Relaxed structures: LaAu2ZnAl

In LaAu2ZnAl, a fraction x of the Al atoms was replaced by Ga. Every composition used one cell of 10 atoms with 2 of these sites, and the atoms and the lattice relaxed.

LaAu2ZnAl (F222), relaxed in r2SCAN (our DFT code) (doubtful: two programs disagree under PBEsol):
{"group": "F222", "cell": {"a": 6.085, "b": 6.111, "c": 11.288}, "sites": [["Al", "4d", 0.25, 0.25, 0.75], ["Au", "8g", 0, 0, 0.377], ["La", "4a", 0, 0, 0], ["Zn", "4c", 0.25, 0.25, 0.25]]}

LaAu2ZnAl (F222), relaxed in PBEsol (our DFT code) (doubtful: two programs disagree under PBEsol):
{"group": "F222", "cell": {"a": 6.01, "b": 6.031, "c": 11.301}, "sites": [["Al", "4d", 0.25, 0.25, 0.75], ["Au", "8g", 0, 0, 0.3791], ["La", "4a", 0, 0, 0], ["Zn", "4c", 0.25, 0.25, 0.25]]}

LaAu2ZnAl (F222), relaxed in SOGGA (VASP):
{"group": "F222", "cell": {"a": 5.984, "b": 6.008, "c": 11.259}, "sites": [["Al", "4d", 0.25, 0.25, 0.75], ["Au", "8g", 0, 0, 0.3797], ["La", "4a", 0, 0, 0], ["Zn", "4c", 0.25, 0.25, 0.25]]}

LaAu2ZnAl (F222), relaxed in r2SCAN+SOC (our DFT code):
{"group": "F222", "cell": {"a": 6.068, "b": 6.087, "c": 11.279}, "sites": [["Al", "4d", 0.25, 0.25, 0.75], ["Au", "8g", 0, 0, 0.3774], ["La", "4a", 0, 0, 0], ["Zn", "4c", 0.25, 0.25, 0.25]]}

LaAu2ZnAl (F222), relaxed in HSE06 (our DFT code):
{"group": "F222", "cell": {"a": 6.086, "b": 6.12, "c": 11.38}, "sites": [["Al", "4d", 0.25, 0.25, 0.75], ["Au", "8g", 0, 0, 0.3781], ["La", "4a", 0, 0, 0], ["Zn", "4c", 0.25, 0.25, 0.25]]}

LaAu2ZnAl (F222), relaxed in optB88-vdW (SIESTA) (doubtful: it relaxed to a cell whose proportions differ from the given one's by over 8%):
{"group": "F222", "cell": {"a": 5.961, "b": 5.966, "c": 11.952}, "sites": [["Al", "4c", 0.25, 0.25, 0.25], ["Au", "8g", 0, 0, 0.3826], ["La", "4a", 0, 0, 0], ["Zn", "4d", 0.25, 0.25, 0.75]]}

La2Au4Zn2AlGa (C222), relaxed in PBEsol (our DFT code) (doubtful: two programs disagree under PBEsol):
{"group": "C222", "cell": {"a": 6.093, "b": 11.119, "c": 6.048}, "sites": [["Al", "2d", 0, 0, 0.5], ["Au", "8l", 0.2468, 0.1281, 0.2534], ["Ga", "2b", 0, 0.5, 0], ["La", "4k", 0.25, 0.25, 0.7523], ["Zn", "2a", 0, 0, 0], ["Zn", "2c", 0, 0.5, 0.5]]}

La2Au4Zn2AlGa (C222), relaxed in SOGGA (VASP):
{"group": "C222", "cell": {"a": 6.075, "b": 11.058, "c": 6.023}, "sites": [["Al", "2d", 0, 0, 0.5], ["Au", "8l", 0.2473, 0.1285, 0.2529], ["Ga", "2b", 0, 0.5, 0], ["La", "4k", 0.25, 0.25, 0.7521], ["Zn", "2a", 0, 0, 0], ["Zn", "2c", 0, 0.5, 0.5]]}

La2Au4Zn2AlGa (C222), relaxed in r2SCAN+SOC (our DFT code):
{"group": "C222", "cell": {"a": 6.136, "b": 11.132, "c": 6.104}, "sites": [["Al", "2d", 0, 0, 0.5], ["Au", "8l", 0.2464, 0.1268, 0.2537], ["Ga", "2b", 0, 0.5, 0], ["La", "4k", 0.25, 0.25, 0.7523], ["Zn", "2a", 0, 0, 0], ["Zn", "2c", 0, 0.5, 0.5]]}

La2Au4Zn2AlGa (C222), relaxed in HSE06 (our DFT code):
{"group": "C222", "cell": {"a": 6.179, "b": 11.246, "c": 6.107}, "sites": [["Al", "2d", 0, 0, 0.5], ["Au", "8l", 0.2461, 0.1276, 0.254], ["Ga", "2b", 0, 0.5, 0], ["La", "4k", 0.25, 0.25, 0.7524], ["Zn", "2a", 0, 0, 0], ["Zn", "2c", 0, 0.5, 0.5]]}

La2Au4Zn2AlGa (C222), relaxed in optB88-vdW (SIESTA) (doubtful: it relaxed to a cell whose proportions differ from the given one's by over 8%):
{"group": "C222", "cell": {"a": 5.957, "b": 11.989, "c": 5.965}, "sites": [["Al", "2d", 0, 0, 0.5], ["Au", "8l", 0.2442, 0.1337, 0.256], ["Ga", "2b", 0, 0.5, 0], ["La", "4k", 0.25, 0.25, 0.7531], ["Zn", "2a", 0, 0, 0], ["Zn", "2c", 0, 0.5, 0.5]]}

LaAu2ZnGa (F222), relaxed in r2SCAN (our DFT code):
{"group": "F222", "cell": {"a": 6.142, "b": 6.187, "c": 11.058}, "sites": [["Au", "8g", 0, 0, 0.3762], ["Ga", "4d", 0.25, 0.25, 0.75], ["La", "4a", 0, 0, 0], ["Zn", "4c", 0.25, 0.25, 0.25]]}

LaAu2ZnGa (F222), relaxed in PBEsol (our DFT code):
{"group": "F222", "cell": {"a": 6.075, "b": 6.13, "c": 11.006}, "sites": [["Au", "8g", 0, 0, 0.3776], ["Ga", "4d", 0.25, 0.25, 0.75], ["La", "4a", 0, 0, 0], ["Zn", "4c", 0.25, 0.25, 0.25]]}

LaAu2ZnGa (F222), relaxed in r2SCAN+SOC (our DFT code):
{"group": "F222", "cell": {"a": 6.135, "b": 6.167, "c": 11.029}, "sites": [["Au", "8g", 0, 0, 0.3764], ["Ga", "4d", 0.25, 0.25, 0.75], ["La", "4a", 0, 0, 0], ["Zn", "4c", 0.25, 0.25, 0.25]]}

LaAu2ZnGa (F222), relaxed in HSE06 (our DFT code):
{"group": "F222", "cell": {"a": 6.12, "b": 6.196, "c": 11.211}, "sites": [["Au", "8g", 0, 0, 0.3779], ["Ga", "4d", 0.25, 0.25, 0.75], ["La", "4a", 0, 0, 0], ["Zn", "4c", 0.25, 0.25, 0.25]]}

LaAu2ZnGa (F222), relaxed in optB88-vdW (SIESTA) (doubtful: it relaxed to a cell whose proportions differ from the given one's by over 8%):
{"group": "F222", "cell": {"a": 5.941, "b": 5.946, "c": 12.099}, "sites": [["Au", "8g", 0, 0, 0.3855], ["Ga", "4c", 0.25, 0.25, 0.25], ["La", "4a", 0, 0, 0], ["Zn", "4d", 0.25, 0.25, 0.75]]}
